SrAgCuSi2 (I-4m2)

The starting structure is a calculated one from the Open Quantum Materials Database.

r2SCAN: meta-GGA DFT (our DFT code), gave the structure
HSE06: hybrid DFT (our DFT code), relaxed for itself

Computing times, on virtual CPUs of a shared AMD EPYC server
Method | k-points | One run
r2SCAN (our DFT code) | 9×9×9 | 55 s on 1 CPU
rMS-RPBEl (VASP) | 9×9×9 | not given
r2SCAN+SOC (our DFT code) | 9×9×9 | 1.7 min on 1 CPU
HSE06 (our DFT code) | 7×7×7 | 46 s on 4 CPUs
One run is the wall time to compute the 5-atom cell from scratch, at fixed geometry with those k-points, plus any analysis of its bands, orbitals and charges, which differs between methods.

The plasma energy is the unscreened one, from the bands' slopes on the Fermi surface, which was sampled on a fine grid of its own, and not on the k-mesh. It is not the plasmon's energy, which is shifted by transitions between bands. Among metals that have been measured, Drude fits to optical data mostly come within 10% of such values for simple and noble metals. They are up to about 40% lower for transition metals and their compounds, and lower still for strongly correlated ones. The mean over directions is a root mean square. The resistivity is only the part that phonons cause in a perfect, ordered crystal, by the Boltzmann equation with harmonic phonons and no thermal expansion. In tests, half of 74 compounds measured 1.1 to 2 times r2SCAN's value, or 1.2 to 2.1 times PBEsol's, in part from their defects. A quarter measured more, carbides often several times as much, and a few about a third less than was computed. The mean over directions is the inverse of the mean conductivity, and is near a polycrystal's value. HSE06 tends to make a metal's bands too wide and its moments too large, so a GGA is often nearer to measurement.

data_SrAgCuSi2
_symmetry_space_group_name_H-M 'I-4m2'
_symmetry_Int_Tables_number 119
_cell_length_a 4.295
_cell_length_b 4.295
_cell_length_c 10.177
_cell_angle_alpha 90
_cell_angle_beta 90
_cell_angle_gamma 90
loop_
_atom_site_label
_atom_site_fract_x
_atom_site_fract_y
_atom_site_fract_z
Si1 0 0 0.3831
Cu1 0.5 0 0.25
Sr1 0 0 0
Ag1 0 0.5 0.25

Property | Method and value
Formation energy (eV/atom) | r2SCAN gives −0.311, HSE06 gives −0.277
Volume per atom (Å³) | r2SCAN gives 18.77, HSE06 gives 18.97
Resistivity from phonons at 300 K (mean over directions), in μΩ cm | r2SCAN gives 11.8
Drude plasma energy (mean over directions), in eV | r2SCAN gives 5.53

It has no band gap in r2SCAN. It has none in HSE06 either.

At 0 K, r2SCAN finds no imaginary vibration in a supercell of 135 atoms.